Relaxed structures: MgAgSn

In MgAgSn, one Ag atom in 10 was replaced by Cu, Pd or Au. All runs used one cell of 30 atoms, in which the atoms and the lattice relaxed.

MgAgSn (I4/mmm), relaxed in r2SCAN (our DFT code) (doubtful: the k-mesh, or the interpolation on it, may be too coarse):
{"group": "I4/mmm", "cell": {"a": 3.208, "c": 25.16}, "sites": [["Ag", "4e", 0, 0, 0.2849], ["Mg", "4e", 0, 0, 0.1465], ["Sn", "4e", 0, 0, 0.4399]]}

MgAgSn (I4/mmm), relaxed in PBEsol (our DFT code) (doubtful: the k-mesh, or the interpolation on it, may be too coarse):
{"group": "I4/mmm", "cell": {"a": 3.187, "c": 24.995}, "sites": [["Ag", "4e", 0, 0, 0.2845], ["Mg", "4e", 0, 0, 0.1476], ["Sn", "4e", 0, 0, 0.4399]]}

MgAgSn (I4/mmm), relaxed in BEEF-vdW (VASP) (doubtful: the k-mesh, or the interpolation on it, may be too coarse):
{"group": "I4/mmm", "cell": {"a": 3.266, "c": 25.744}, "sites": [["Ag", "4e", 0, 0, 0.2857], ["Mg", "4e", 0, 0, 0.1467], ["Sn", "4e", 0, 0, 0.439]]}

MgAgSn (I4/mmm), relaxed in r2SCAN+rVV10 (our DFT code) (doubtful: the k-mesh, or the interpolation on it, may be too coarse):
{"group": "I4/mmm", "cell": {"a": 3.192, "c": 25.065}, "sites": [["Ag", "4e", 0, 0, 0.2849], ["Mg", "4e", 0, 0, 0.1466], ["Sn", "4e", 0, 0, 0.4399]]}

MgAgSn (I4/mmm), relaxed in HSE06 (our DFT code) (doubtful: the k-mesh, or the interpolation on it, may be too coarse):
{"group": "I4/mmm", "cell": {"a": 3.214, "c": 25.344}, "sites": [["Ag", "4e", 0, 0, 0.2855], ["Mg", "4e", 0, 0, 0.1456], ["Sn", "4e", 0, 0, 0.4405]]}

Cu substituting for Ag in MgAgSn (I4/mmm), 1 in 10, relaxed in r2SCAN (our DFT code):
{"group": "I4", "cell": {"a": 7.252, "c": 24.461}, "sites": [["Ag", "2a", 0, 0, 0.8852], ["Ag", "8c", 0.0926, 0.2989, 0.8159], ["Ag", "8c", 0.0964, 0.2843, 0.3818], ["Cu", "2a", 0, 0, 0.3162], ["Mg", "2a", 0, 0, 0.4551], ["Mg", "2a", 0, 0, 0.7468], ["Mg", "8c", 0.0974, 0.303, 0.9503], ["Mg", "8c", 0.0981, 0.2922, 0.2502], ["Sn", "2a", 0, 0, 0.0375], ["Sn", "2a", 0, 0, 0.161], ["Sn", "8c", 0.0989, 0.3026, 0.6621], ["Sn", "8c", 0.1012, 0.3016, 0.5393]]}

Cu substituting for Ag in MgAgSn (I4/mmm), 1 in 10, relaxed in PBEsol (our DFT code):
{"group": "I4", "cell": {"a": 7.211, "c": 24.283}, "sites": [["Ag", "2a", 0, 0, 0.8847], ["Ag", "8c", 0.0916, 0.2998, 0.8164], ["Ag", "8c", 0.097, 0.2832, 0.3815], ["Cu", "2a", 0, 0, 0.3165], ["Mg", "2a", 0, 0, 0.4545], ["Mg", "2a", 0, 0, 0.7483], ["Mg", "8c", 0.0967, 0.3035, 0.949], ["Mg", "8c", 0.0985, 0.2919, 0.2511], ["Sn", "2a", 0, 0, 0.0371], ["Sn", "2a", 0, 0, 0.1608], ["Sn", "8c", 0.0986, 0.3021, 0.6622], ["Sn", "8c", 0.1015, 0.3019, 0.5392]]}

Cu substituting for Ag in MgAgSn (I4/mmm), 1 in 10, relaxed in BEEF-vdW (VASP):
{"group": "I4", "cell": {"a": 7.4, "c": 24.877}, "sites": [["Ag", "2a", 0, 0, 0.6862], ["Ag", "8c", 0.0932, 0.2988, 0.6149], ["Ag", "8c", 0.0973, 0.2855, 0.1829], ["Cu", "2a", 0, 0, 0.115], ["Mg", "2a", 0, 0, 0.2552], ["Mg", "2a", 0, 0, 0.5467], ["Mg", "8c", 0.0968, 0.304, 0.7507], ["Mg", "8c", 0.0974, 0.2918, 0.0499], ["Sn", "2a", 0, 0, 0.8362], ["Sn", "2a", 0, 0, 0.9613], ["Sn", "8c", 0.0988, 0.3022, 0.463], ["Sn", "8c", 0.1016, 0.3012, 0.3386]]}

Cu substituting for Ag in MgAgSn (I4/mmm), 1 in 10, relaxed in r2SCAN+rVV10 (our DFT code):
{"group": "I4", "cell": {"a": 7.213, "c": 24.374}, "sites": [["Ag", "2a", 0, 0, 0.6853], ["Ag", "8c", 0.0927, 0.2988, 0.6159], ["Ag", "8c", 0.0965, 0.2847, 0.1819], ["Cu", "2a", 0, 0, 0.1162], ["Mg", "2a", 0, 0, 0.255], ["Mg", "2a", 0, 0, 0.5468], ["Mg", "8c", 0.0974, 0.3031, 0.7503], ["Mg", "8c", 0.0981, 0.2923, 0.0501], ["Sn", "2a", 0, 0, 0.8376], ["Sn", "2a", 0, 0, 0.9608], ["Sn", "8c", 0.0989, 0.3023, 0.4619], ["Sn", "8c", 0.1013, 0.3016, 0.3394]]}

Cu substituting for Ag in MgAgSn (I4/mmm), 1 in 10, relaxed in HSE06 (our DFT code):
{"group": "I4", "cell": {"a": 7.278, "c": 24.567}, "sites": [["Ag", "2a", 0, 0, 0.8861], ["Ag", "8c", 0.0928, 0.2979, 0.8155], ["Ag", "8c", 0.096, 0.2856, 0.3824], ["Cu", "2a", 0, 0, 0.3155], ["Mg", "2a", 0, 0, 0.4559], ["Mg", "2a", 0, 0, 0.7456], ["Mg", "8c", 0.0978, 0.303, 0.9514], ["Mg", "8c", 0.098, 0.2933, 0.2491], ["Sn", "2a", 0, 0, 0.038], ["Sn", "2a", 0, 0, 0.1607], ["Sn", "8c", 0.0991, 0.3025, 0.6614], ["Sn", "8c", 0.1013, 0.3015, 0.5398]]}

Pd substituting for Ag in MgAgSn (I4/mmm), 1 in 10, relaxed in r2SCAN (our DFT code):
{"group": "I4", "cell": {"a": 7.204, "c": 24.796}, "sites": [["Ag", "2a", 0, 0, 0.6849], ["Ag", "8c", 0.096, 0.3007, 0.6159], ["Ag", "8c", 0.0982, 0.2886, 0.1835], ["Mg", "2a", 0, 0, 0.2549], ["Mg", "2a", 0, 0, 0.547], ["Mg", "8c", 0.0973, 0.302, 0.7518], ["Mg", "8c", 0.0989, 0.2943, 0.0488], ["Pd", "2a", 0, 0, 0.1088], ["Sn", "2a", 0, 0, 0.8387], ["Sn", "2a", 0, 0, 0.961], ["Sn", "8c", 0.0988, 0.3012, 0.4612], ["Sn", "8c", 0.1006, 0.3008, 0.3399]]}

Pd substituting for Ag in MgAgSn (I4/mmm), 1 in 10, relaxed in PBEsol (our DFT code):
{"group": "I4", "cell": {"a": 7.154, "c": 24.688}, "sites": [["Ag", "2a", 0, 0, 0.6842], ["Ag", "8c", 0.0964, 0.3016, 0.6162], ["Ag", "8c", 0.0989, 0.2892, 0.1833], ["Mg", "2a", 0, 0, 0.2538], ["Mg", "2a", 0, 0, 0.5484], ["Mg", "8c", 0.097, 0.3019, 0.7508], ["Mg", "8c", 0.0992, 0.2945, 0.0496], ["Pd", "2a", 0, 0, 0.1101], ["Sn", "2a", 0, 0, 0.8387], ["Sn", "2a", 0, 0, 0.9607], ["Sn", "8c", 0.0985, 0.3008, 0.4612], ["Sn", "8c", 0.1007, 0.3007, 0.3398]]}

Pd substituting for Ag in MgAgSn (I4/mmm), 1 in 10, relaxed in BEEF-vdW (VASP):
{"group": "I4", "cell": {"a": 7.351, "c": 25.232}, "sites": [["Ag", "2a", 0, 0, 0.6859], ["Ag", "8c", 0.0963, 0.3001, 0.6151], ["Ag", "8c", 0.0983, 0.2895, 0.1841], ["Mg", "2a", 0, 0, 0.2544], ["Mg", "2a", 0, 0, 0.5473], ["Mg", "8c", 0.0971, 0.3026, 0.7516], ["Mg", "8c", 0.0982, 0.294, 0.0492], ["Pd", "2a", 0, 0, 0.1084], ["Sn", "2a", 0, 0, 0.8375], ["Sn", "2a", 0, 0, 0.9618], ["Sn", "8c", 0.0985, 0.3012, 0.4623], ["Sn", "8c", 0.1009, 0.3007, 0.3389]]}

Pd substituting for Ag in MgAgSn (I4/mmm), 1 in 10, relaxed in r2SCAN+rVV10 (our DFT code):
{"group": "I4", "cell": {"a": 7.161, "c": 24.741}, "sites": [["Ag", "2a", 0, 0, 0.6849], ["Ag", "8c", 0.0964, 0.3007, 0.6158], ["Ag", "8c", 0.0984, 0.2895, 0.1836], ["Mg", "2a", 0, 0, 0.2547], ["Mg", "2a", 0, 0, 0.5471], ["Mg", "8c", 0.0974, 0.3018, 0.7519], ["Mg", "8c", 0.0988, 0.2944, 0.0487], ["Pd", "2a", 0, 0, 0.1092], ["Sn", "2a", 0, 0, 0.839], ["Sn", "2a", 0, 0, 0.9607], ["Sn", "8c", 0.0989, 0.3011, 0.4611], ["Sn", "8c", 0.1007, 0.3008, 0.34]]}

Pd substituting for Ag in MgAgSn (I4/mmm), 1 in 10, relaxed in HSE06 (our DFT code):
{"group": "I4", "cell": {"a": 7.228, "c": 24.902}, "sites": [["Ag", "2a", 0, 0, 0.6858], ["Ag", "8c", 0.0952, 0.2998, 0.6156], ["Ag", "8c", 0.0977, 0.2875, 0.1837], ["Mg", "2a", 0, 0, 0.2559], ["Mg", "2a", 0, 0, 0.546], ["Mg", "8c", 0.0973, 0.3024, 0.7524], ["Mg", "8c", 0.0986, 0.2938, 0.0485], ["Pd", "2a", 0, 0, 0.1073], ["Sn", "2a", 0, 0, 0.839], ["Sn", "2a", 0, 0, 0.9605], ["Sn", "8c", 0.0989, 0.3016, 0.4608], ["Sn", "8c", 0.1007, 0.301, 0.3405]]}

Au substituting for Ag in MgAgSn (I4/mmm), 1 in 10, relaxed in r2SCAN (our DFT code):
{"group": "I4", "cell": {"a": 7.248, "c": 24.662}, "sites": [["Ag", "2a", 0, 0, 0.6853], ["Ag", "8c", 0.093, 0.2999, 0.6163], ["Ag", "8c", 0.0989, 0.2921, 0.1843], ["Au", "2a", 0, 0, 0.1098], ["Mg", "2a", 0, 0, 0.2549], ["Mg", "2a", 0, 0, 0.5474], ["Mg", "8c", 0.0979, 0.3018, 0.752], ["Mg", "8c", 0.0994, 0.2974, 0.048], ["Sn", "2a", 0, 0, 0.8375], ["Sn", "2a", 0, 0, 0.9588], ["Sn", "8c", 0.1003, 0.3004, 0.4613], ["Sn", "8c", 0.1004, 0.3007, 0.3396]]}

Au substituting for Ag in MgAgSn (I4/mmm), 1 in 10, relaxed in PBEsol (our DFT code):
{"group": "I4", "cell": {"a": 7.217, "c": 24.419}, "sites": [["Ag", "2a", 0, 0, 0.8846], ["Ag", "8c", 0.0945, 0.3004, 0.8166], ["Ag", "8c", 0.0996, 0.2936, 0.3839], ["Au", "2a", 0, 0, 0.3114], ["Mg", "2a", 0, 0, 0.4531], ["Mg", "2a", 0, 0, 0.7489], ["Mg", "8c", 0.098, 0.3017, 0.9508], ["Mg", "8c", 0.0997, 0.2977, 0.2491], ["Sn", "2a", 0, 0, 0.0374], ["Sn", "2a", 0, 0, 0.1592], ["Sn", "8c", 0.1001, 0.3001, 0.6615], ["Sn", "8c", 0.1003, 0.3005, 0.5394]]}

Au substituting for Ag in MgAgSn (I4/mmm), 1 in 10, relaxed in BEEF-vdW (VASP):
{"group": "I4", "cell": {"a": 7.389, "c": 25.135}, "sites": [["Ag", "2a", 0, 0, 0.6863], ["Ag", "8c", 0.0937, 0.2994, 0.6152], ["Ag", "8c", 0.099, 0.2936, 0.1852], ["Au", "2a", 0, 0, 0.1093], ["Mg", "2a", 0, 0, 0.2548], ["Mg", "2a", 0, 0, 0.547], ["Mg", "8c", 0.0984, 0.302, 0.7523], ["Mg", "8c", 0.0993, 0.2975, 0.0479], ["Sn", "2a", 0, 0, 0.8366], ["Sn", "2a", 0, 0, 0.9594], ["Sn", "8c", 0.1003, 0.3007, 0.3389], ["Sn", "8c", 0.1004, 0.3005, 0.4622]]}

Au substituting for Ag in MgAgSn (I4/mmm), 1 in 10, relaxed in r2SCAN+rVV10 (our DFT code):
{"group": "I4", "cell": {"a": 7.207, "c": 24.585}, "sites": [["Ag", "2a", 0, 0, 0.6853], ["Ag", "8c", 0.0936, 0.2999, 0.6161], ["Ag", "8c", 0.0989, 0.2928, 0.1844], ["Au", "2a", 0, 0, 0.1101], ["Mg", "2a", 0, 0, 0.2547], ["Mg", "2a", 0, 0, 0.5473], ["Mg", "8c", 0.0981, 0.3017, 0.7521], ["Mg", "8c", 0.0994, 0.2976, 0.048], ["Sn", "2a", 0, 0, 0.8378], ["Sn", "2a", 0, 0, 0.9588], ["Sn", "8c", 0.1002, 0.3003, 0.4611], ["Sn", "8c", 0.1003, 0.3005, 0.3398]]}

Au substituting for Ag in MgAgSn (I4/mmm), 1 in 10, relaxed in HSE06 (our DFT code):
{"group": "I4", "cell": {"a": 7.27, "c": 24.768}, "sites": [["Ag", "2a", 0, 0, 0.6859], ["Ag", "8c", 0.0936, 0.2996, 0.6157], ["Ag", "8c", 0.0984, 0.2921, 0.1847], ["Au", "2a", 0, 0, 0.1095], ["Mg", "2a", 0, 0, 0.2559], ["Mg", "2a", 0, 0, 0.5462], ["Mg", "8c", 0.098, 0.3019, 0.753], ["Mg", "8c", 0.099, 0.297, 0.0471], ["Sn", "2a", 0, 0, 0.838], ["Sn", "2a", 0, 0, 0.9583], ["Sn", "8c", 0.1001, 0.3005, 0.4608], ["Sn", "8c", 0.1004, 0.3008, 0.3403]]}
